Relaxed structures: Ru

The outermost plane of Ru on both faces of a (111) film of Ru was replaced by Ni, Rh or Pd. The film has 6 atoms in its cell. They relaxed, at the in-plane lattice that an earlier step gave it.

A (111) film of Ru, about 13 Å thick, relaxed in LDA (VASP):
6
Lattice="2.6517 0 0 -1.3259 2.2964 0 0 0 23.7918" pbc="T T F"
Ru 0 1.531 6.558
Ru 1.326 0.765 8.633
Ru 0 0 10.804
Ru 0 1.531 12.988
Ru 1.326 0.765 15.159
Ru 0 0 17.234

A (111) film of Ru, about 13 Å thick, with Ni for the outermost Ru, relaxed in LDA (VASP):
6
Lattice="2.6517 0 0 -1.3259 2.2964 0 0 0 23.6756" pbc="T T F"
Ni 0 1.531 6.637
Ru 1.326 0.765 8.61
Ru 0 0 10.733
Ru 0 1.531 12.942
Ru 1.326 0.765 15.066
Ni 0 0 17.039

A (111) film of Ru, about 13 Å thick, with Rh for the outermost Ru, relaxed in LDA (VASP):
6
Lattice="2.6517 0 0 -1.3259 2.2964 0 0 0 23.6756" pbc="T T F"
Rh 0 1.531 6.484
Ru 1.326 0.765 8.604
Ru 0 0 10.726
Ru 0 1.531 12.95
Ru 1.326 0.765 15.071
Rh 0 0 17.191

A (111) film of Ru, about 13 Å thick, with Pd for the outermost Ru, relaxed in LDA (VASP):
6
Lattice="2.6517 0 0 -1.3259 2.2964 0 0 0 23.6756" pbc="T T F"
Pd 0 1.531 6.399
Ru 1.326 0.765 8.643
Ru 0 0 10.709
Ru 0 1.531 12.967
Ru 1.326 0.765 15.033
Pd 0 0 17.277
